Relaxed structures: ScInGa2O6

Biaxial strain was applied to ScInGa2O6 in the (001) plane. Positive strain is tensile. Indices refer to the conventional cell of the ordered crystal (Cm). The atoms and the rest of the lattice relaxed, so that the only stress is the imposed one.

ScInGa2O6 (Cm), +1% biaxial strain in the (001) plane, relaxed in PBEsol (VASP):
{"group": "Cm", "cell": {"a": 12.91, "b": 3.25, "c": 6.007, "beta": 104.5}, "sites": [["Ga", "2a", 0.343, 0, 0.6945], ["Ga", "2a", 0.4082, 0.5, 0.2063], ["In", "2a", 0.1614, 0.5, 0.3157], ["O", "2a", 0.162, 0, 0.0942], ["O", "2a", 0.1847, 0, 0.5758], ["O", "2a", 0.3356, 0.5, 0.4434], ["O", "2a", 0.3423, 0.5, 0.892], ["O", "2a", 0.4872, 0, 0.2566], ["O", "2a", 0.495, 0, 0.7429], ["Sc", "2a", 0.0807, 0, 0.7785]]}

ScInGa2O6 (Cm), +2% biaxial strain in the (001) plane, relaxed in PBEsol (VASP):
{"group": "Cm", "cell": {"a": 13.038, "b": 3.282, "c": 5.968, "beta": 104.84}, "sites": [["Ga", "2a", 0.3432, 0, 0.6957], ["Ga", "2a", 0.4101, 0.5, 0.2087], ["In", "2a", 0.162, 0.5, 0.3147], ["O", "2a", 0.1589, 0, 0.0921], ["O", "2a", 0.1855, 0, 0.5771], ["O", "2a", 0.3353, 0.5, 0.4416], ["O", "2a", 0.3441, 0.5, 0.8927], ["O", "2a", 0.4882, 0, 0.2606], ["O", "2a", 0.4944, 0, 0.7435], ["Sc", "2a", 0.0783, 0, 0.7733]]}

ScInGa2O6 (Cm), +3% biaxial strain in the (001) plane, relaxed in PBEsol (VASP):
{"group": "Cm", "cell": {"a": 13.166, "b": 3.314, "c": 5.933, "beta": 105.2}, "sites": [["Ga", "2a", 0.3437, 0, 0.6962], ["Ga", "2a", 0.4116, 0.5, 0.2105], ["In", "2a", 0.1622, 0.5, 0.3145], ["O", "2a", 0.1562, 0, 0.0912], ["O", "2a", 0.1864, 0, 0.5788], ["O", "2a", 0.3349, 0.5, 0.4395], ["O", "2a", 0.3458, 0.5, 0.8925], ["O", "2a", 0.4889, 0, 0.2636], ["O", "2a", 0.4941, 0, 0.7438], ["Sc", "2a", 0.0764, 0, 0.7693]]}

ScInGa2O6 (Cm), +3% biaxial strain in the (001) plane, other dimensions held, relaxed in PBEsol (VASP):
{"group": "Cm", "cell": {"a": 13.166, "b": 3.314, "c": 6.062, "beta": 104.59}, "sites": [["Ga", "2a", 0.3447, 0, 0.6937], ["Ga", "2a", 0.4102, 0.5, 0.2067], ["In", "2a", 0.1613, 0.5, 0.3202], ["O", "2a", 0.1539, 0, 0.0979], ["O", "2a", 0.1864, 0, 0.5822], ["O", "2a", 0.334, 0.5, 0.4367], ["O", "2a", 0.3482, 0.5, 0.8904], ["O", "2a", 0.4867, 0, 0.2567], ["O", "2a", 0.4956, 0, 0.7363], ["Sc", "2a", 0.079, 0, 0.7792]]}
